Relaxed structures: K2Te

In strained K2Te, one Te atom in 8 was replaced by Sb or Bi. All runs used one cell of 24 atoms, in which the atoms and the lattice normal to the strained plane relaxed.

K2Te (Immm), under +1% of biaxial strain in the (110) plane, relaxed in PBE (GPAW):
{"group": "Immm", "cell": {"a": 5.759, "b": 5.885, "c": 8.322}, "sites": [["K", "4j", 0, 0.5, 0.2481], ["Te", "2a", 0, 0, 0]]}

Sb substituting for Te in K2Te (Immm), under +1% of biaxial strain in the (110) plane, 1 in 8, spin-polarized, relaxed in PBE (GPAW):
{"group": "Immm", "cell": {"a": 11.525, "b": 11.769, "c": 16.644}, "sites": [["K", "8l", 0, 0.2493, 0.3759], ["K", "8l", 0, 0.2531, 0.125], ["K", "8m", 0.2494, 0.5, 0.37], ["K", "8m", 0.2499, 0, 0.375], ["Sb", "2a", 0, 0, 0], ["Te", "2b", 0, 0.5, 0.5], ["Te", "2c", 0, 0, 0.5], ["Te", "2d", 0, 0.5, 0], ["Te", "8k", 0.25, 0.25, 0.25]]}

Bi substituting for Te in K2Te (Immm), under +1% of biaxial strain in the (110) plane, 1 in 8, spin-polarized, relaxed in PBE (GPAW):
{"group": "Immm", "cell": {"a": 11.603, "b": 11.769, "c": 16.644}, "sites": [["Bi", "2a", 0, 0, 0], ["K", "8l", 0, 0.249, 0.3759], ["K", "8l", 0, 0.2549, 0.1265], ["K", "8m", 0.2459, 0.5, 0.371], ["K", "8m", 0.2492, 0, 0.3751], ["Te", "2b", 0, 0.5, 0.5], ["Te", "2c", 0, 0, 0.5], ["Te", "2d", 0, 0.5, 0], ["Te", "8k", 0.25, 0.25, 0.25]]}
